Tetragonal Rb2ZrBr5I from first principles

This crystal was derived from Cs2ZrBr5I (I4mm) by replacing Cs by Rb.

Method
We optimised the atoms and lattice with plane-wave HSE06 in our DFT code, keeping the symmetry. We then ran G0W0@PBE (ABINIT) on the result. For comparison we relaxed it with r2SCAN (our DFT code) and the machine-learned potential PET-MAD-S 1.6.

Computing times, on virtual CPUs of a shared AMD EPYC server
Method | k-points | One run
HSE06 (our DFT code) | 4×4×4 | 1.9 min on 2 CPUs
r2SCAN (our DFT code) | 4×4×4 | 54 s on 1 CPU
r2SCAN+rVV10 (VASP) | 4×4×4 | not given
TASK (GPAW) | 4×4×4 | not given
DD-RSH-CAM (VASP) | 2×2×2 | not given
G0W0@PBE (ABINIT) | 2×2×2 | not given
evGW@r2SCAN (VASP) | 2×2×2 | not given
PET-MAD-S 1.6 | n/a | under 1 s on 1 CPU
One run is the wall time to compute the 9-atom cell from scratch, at fixed geometry with those k-points, plus any analysis of its bands, orbitals and charges, which differs between methods. One run of DD-RSH-CAM (VASP) leaves out the run for its permittivity.

The G0W0@PBE gap is rough, as its k-mesh is coarse. Spin-orbit coupling is left out of the properties listed below, though the crystal holds I. The formation energy's elemental references include the Br2 molecule and the I2 molecule.

Structure
{"space_group": "I4mm (No. 107)", "abc_angstrom": [7.788, 7.788, 11.275], "angles": [90, 90, 90], "sites": [["Br", "2a", 0, 0, 0.9857], ["Br", "8c", 0.2622, 0.2622, 0.2483], ["Zr", "2a", 0, 0, 0.7531], ["I", "2a", 0, 0, 0.4966], ["Rb", "4b", 0, 0.5, 0.0001]]}

Zr has 5 Br at 2.62 and 1 I at 2.89 Å.

Stability
At 0 K, HSE06 finds a vibration that is very soft or unstable.

Properties
Method | Band gap (eV) | Formation energy (eV/atom) | Volume per atom (Å³) | Highest TO phonon at Γ (cm⁻¹)
HSE06 | 3.39 | −1.779 | 37.99 | 229
G0W0@PBE | 4.43 | n/a | n/a | n/a
r2SCAN | 2.62 | −1.918 | 36.59 | 228
PET-MAD-S 1.6 | n/a | −1.919 | 36.27 | 227

In HSE06 the gap is nearly direct. evGW@r2SCAN tends to overestimate gaps. The self-consistent evGW@r2SCAN in the program VASP gives a band gap of 5.52 eV.